Relaxed structures: SiGeN2O

In SiGeN2O, every N atom was replaced by P or As. Each began in the structure of SiGeN2O, and the atoms and the lattice relaxed within its symmetry.

SiGeN2O (P21), relaxed in r2SCAN (VASP):
{"group": "P2_1", "cell": {"a": 5.36, "b": 4.982, "c": 5.378, "beta": 116.65}, "sites": [["Ge", "2a", 0.0248, 0.7736, 0.677], ["N", "2a", 0.0931, 0.1304, 0.6697], ["N", "2a", 0.3503, 0.6105, 0.9205], ["O", "2a", 0.2349, 0.2062, 0.2165], ["Si", "2a", 0.3327, 0.2721, 0.9772]]}

SiGeP2O (P21), relaxed in PBEsol (GPAW):
{"group": "P2_1", "cell": {"a": 5.911, "b": 5.878, "c": 6.016, "beta": 117.39}, "sites": [["Ge", "2a", 0.0123, 0.2624, 0.3191], ["O", "2a", 0.2762, 0.1711, 0.2561], ["P", "2a", 0.0409, 0.6613, 0.3354], ["P", "2a", 0.349, 0.6419, 0.0387], ["Si", "2a", 0.3191, 0.2561, 0.015]]}

SiGeAs2O (P21), relaxed in r2SCAN (VASP):
{"group": "P2_1", "cell": {"a": 6.119, "b": 6.159, "c": 6.262, "beta": 117.22}, "sites": [["As", "2a", 0.0479, 0.1579, 0.3442], ["As", "2a", 0.3556, 0.1401, 0.0444], ["Ge", "2a", 0.0112, 0.7604, 0.3112], ["O", "2a", 0.259, 0.6794, 0.2387], ["Si", "2a", 0.3101, 0.7549, 0.0141]]}
